Computed properties of BaLa2Pt (R3m)

BaLa2Pt was built from BaLa2Co (R3m) by replacing Co by Pt.

How was it computed?
We optimised the atoms and lattice with plane-wave r2SCAN in our DFT code, keeping the symmetry. For comparison we relaxed it with the hybrid HSE06 (our DFT code), PBEsol (our DFT code) and the machine-learned potential MACE-MPA-0.

Computing times, on virtual CPUs of a shared AMD EPYC server
Method | k-points | One run
r2SCAN (our DFT code) | 10×10×10 | 1.8 min on 1 CPU
r2SCAN (VASP) | 10×10×10 | not given
PBEsol (our DFT code) | 10×10×10 | 62 s on 1 CPU
HSE12s (our DFT code) | 8×8×8 | 1.7 min on 8 CPUs
HSE06 (our DFT code) | 8×8×8 | 1.7 min on 8 CPUs
MACE-MPA-0 | n/a | under 1 s on 1 CPU
One run is the wall time to compute the 4-atom cell from scratch, at fixed geometry with those k-points, plus any analysis of its bands, orbitals and charges, which differs between methods.

The Fermi velocity is from interpolated bands, which at times puts it 10 to 20% too low. HSE06 tends to make a metal's bands too wide and its moments too large, so a GGA is often nearer to measurement. The density of states is a broadened average over interpolated bands, and can be 20% or more from the value at the Fermi level itself.

Where are the atoms?
The crystal is trigonal, R3m (No. 160, hexagonal axes), with a = 4.339 Å, c = 30.538 Å. Its sites are Pt 3a (0, 0, 0.1644); Ba 3a (0, 0, 0.0004); La 3a (0, 0, 0.7809), 3a (0, 0, 0.5480).

What does the calculation predict?
Property | r2SCAN | HSE06 | PBEsol | MACE-MPA-0
Formation energy (eV/atom) | −0.612 | −0.625 | −0.500 | −0.577
Volume per atom (Å³) | 41.49 | 42.10 | 38.58 | 41.35
Bulk modulus (GPa) | n/a | n/a | n/a | 20
Density of states at E_F (states/eV per atom) | 1.30 | 0.97 | 1.33 | n/a
Highest phonon at Γ (cm⁻¹) | 122 | 127 | 122 | 109
Mean Fermi velocity (10⁵ m/s) | 1.7 | 2.1 | 1.8 | n/a

It has no band gap in r2SCAN. It has none in HSE12s or HSE06 either.

What is known of its stability?
At 0 K, r2SCAN finds no imaginary vibration at the zone centre.